Relaxed structures: CdTe

In CdTe, every Te atom was replaced by S or Se. Each began in the structure of CdTe, and the atoms and the lattice relaxed within its symmetry.

CdTe (P63mc), relaxed in AM05 (VASP):
{"group": "P6_3mc", "cell": {"a": 4.606, "c": 7.551}, "sites": [["Cd", "2b", "1/3", "2/3", 0.0002], ["Te", "2b", "1/3", "2/3", 0.3748]]}

CdSe (P63mc), relaxed in PBE (CP2K):
{"group": "P6_3mc", "cell": {"a": 4.404, "c": 7.197}, "sites": [["Cd", "2b", "1/3", "2/3", 0.9998], ["Se", "2b", "1/3", "2/3", 0.3752]]}
